SrPb2Al3Ge3H3 (R3)

SrPb2Al3Ge3H3 was modelled from SrAlGeH (P3m1) by replacing 66.7% of the Sr by Pb in an ordered pattern.

The DFT code relaxed the cell in r2SCAN, with the DFT code's soft PAW datasets, plane waves to 500 eV, Gaussian smearing of 0.1 eV. A copy was also relaxed with PBEsol and the machine-learned potential PET-MAD-S 1.6.

Computing times, on virtual CPUs of a shared Intel Xeon (Granite Rapids) server
Method | k-points | One run
r2SCAN | 6×6×6 | 2 min on 1 CPU
PBEsol | 6×6×6 | 63 s on 1 CPU
PET-MAD-S 1.6 | n/a | under 1 s on 1 CPU
One run is the wall time to compute the 12-atom cell from scratch, at fixed geometry with those k-points, plus any analysis of its bands, orbitals and charges, which differs between methods.

Spin-orbit coupling is left out of the properties listed below, though the crystal holds Pb.

The crystal is trigonal (R3). Its primitive cell in extended XYZ format, in Å:
12
Lattice="-4.2044 0 -5.1335 2.1022 3.6411 -5.1335 2.1022 -3.6411 -5.1335" pbc="T T T"
H -0.078 0.038 -4.498
H 0.071 0.049 -9.632
H 0.006 -0.086 -14.765
Al -0.016 -0.061 -2.812
Al -0.045 0.044 -7.945
Al 0.061 0.017 -13.079
Ge 2.134 1.152 -7.281
Ge 0.038 -2.369 -7.281
Ge -2.172 1.217 -7.281
Pb 2.102 -1.214 -5.323
Pb -2.102 -1.214 -5.434
Sr 2.102 -1.214 -10.214

Sr has 3 H at 2.46 Å; Al has 3 Ge at 2.50 to 2.53 and 1 H at 1.69 Å.

At 0 K, r2SCAN finds no imaginary vibration at the zone centre.

Property | r2SCAN | PBEsol | PET-MAD-S 1.6
Band gap (eV) | 0.37 | 0.00 | n/a
Formation energy (eV/atom) | −0.109 | −0.083 | −0.088
Volume per atom (Å³) | 19.65 | 18.69 | 19.90
Bulk modulus (GPa) | n/a | 52 | 39
Harmonic-mean electron mass (m_e) | 0.205 | n/a | n/a
Harmonic-mean hole mass (m_e) | 0.77 | n/a | n/a
Shear modulus (GPa) | n/a | 15 | 25
Debye temperature from elasticity (K) | n/a | 201 | 260